Trigonal Cu2In3 from first principles

Cu2In3 was derived from Cu2Al3 (P-3m1) by replacing Al by In.

The geometry is from r2SCAN (our DFT code, 500 eV cutoff) under symmetry constraints. Values from the hybrid HSE06 (our DFT code), the machine-learned potential PET-OMAD-S and r2SCAN-L (VASP) follow a separate relaxation.

Computing times, on virtual CPUs of a shared AMD EPYC server
Method | k-points | One run
r2SCAN (our DFT code) | 11×11×8 | 46 s on 1 CPU
r2SCAN (VASP) | 11×11×8 | not given
r2SCAN-L (VASP) | 11×11×8 | not given
r2SCAN+SOC (our DFT code) | 11×11×8 | 94 s on 2 CPUs
HSE06 (our DFT code) | 9×9×7 | 63 s on 8 CPUs
PET-OMAD-S | n/a | under 1 s on 1 CPU
One run is the wall time to compute the 5-atom cell from scratch, at fixed geometry with those k-points, plus any analysis of its bands, orbitals and charges, which differs between methods.

HSE06 tends to make a metal's bands too wide and its moments too large, so a GGA is often nearer to measurement. r2SCAN-L is an orbital-free form of r2SCAN, which takes the density's Laplacian in place of the kinetic energy density. The density of states is a broadened average over interpolated bands, and can be 20% or more from the value at the Fermi level itself.

Trigonal, P-3m1 (No. 164), with a = 4.501 Å, c = 5.487 Å
In 1a (0, 0, 0), 2d (2/3, 1/3, 0.351)
Cu 2d (1/3, 2/3, 0.155)

At 0 K, r2SCAN finds no imaginary vibration at the zone centre, though PBEsol in our DFT code finds almost no stiffness against one strain.

Method | Formation energy (eV/atom) | Volume per atom (Å³) | Density of states at E_F (states/eV per atom) | Highest phonon at Γ (cm⁻¹)
r2SCAN | 0.013 | 19.25 | 0.36 | 168
HSE06 | −0.008 | 19.69 | 0.34 | 166
PET-OMAD-S | 0.037 | 18.92 | n/a | 166
r2SCAN-L | 0.037 | 19.71 | 0.37 | n/a

It has no band gap in r2SCAN. It has none in HSE06 either.